Relaxed structures: ZrTa5C6

In ZrTa5C6, every Zr atom was replaced by Ti, Nb or Hf. Each began in the structure of ZrTa5C6, and the atoms and the lattice relaxed within its symmetry.

ZrTa5C6 (P-3m1), relaxed in revTPSS (VASP):
{"group": "P-3m1", "cell": {"a": 3.175, "c": 15.554}, "sites": [["C", "2c", 0, 0, 0.2539], ["C", "2d", "1/3", "2/3", 0.0906], ["C", "2d", "1/3", "2/3", 0.5821], ["Ta", "1b", 0, 0, 0.5], ["Ta", "2d", "1/3", "2/3", 0.3358], ["Ta", "2d", "1/3", "2/3", 0.8287], ["Zr", "1a", 0, 0, 0]]}

TiTa5C6 (P-3m1), relaxed in PBEsol (VASP):
{"group": "P-3m1", "cell": {"a": 3.13, "c": 15.287}, "sites": [["C", "2c", 0, 0, 0.2477], ["C", "2d", "1/3", "2/3", 0.0806], ["C", "2d", "1/3", "2/3", 0.5841], ["Ta", "1b", 0, 0, 0.5], ["Ta", "2d", "1/3", "2/3", 0.332], ["Ta", "2d", "1/3", "2/3", 0.837], ["Ti", "1a", 0, 0, 0]]}

HfTa5C6 (P-3m1), relaxed in PBEsol (VASP):
{"group": "P-3m1", "cell": {"a": 3.16, "c": 15.47}, "sites": [["C", "2c", 0, 0, 0.2527], ["C", "2d", "1/3", "2/3", 0.088], ["C", "2d", "1/3", "2/3", 0.5826], ["Hf", "1a", 0, 0, 0], ["Ta", "1b", 0, 0, 0.5], ["Ta", "2d", "1/3", "2/3", 0.3348], ["Ta", "2d", "1/3", "2/3", 0.83]]}

HfTa5C6 (P-3m1), relaxed in revTPSS (VASP):
{"group": "P-3m1", "cell": {"a": 3.168, "c": 15.503}, "sites": [["C", "2c", 0, 0, 0.2528], ["C", "2d", "1/3", "2/3", 0.088], ["C", "2d", "1/3", "2/3", 0.5826], ["Hf", "1a", 0, 0, 0], ["Ta", "1b", 0, 0, 0.5], ["Ta", "2d", "1/3", "2/3", 0.3348], ["Ta", "2d", "1/3", "2/3", 0.8299]]}
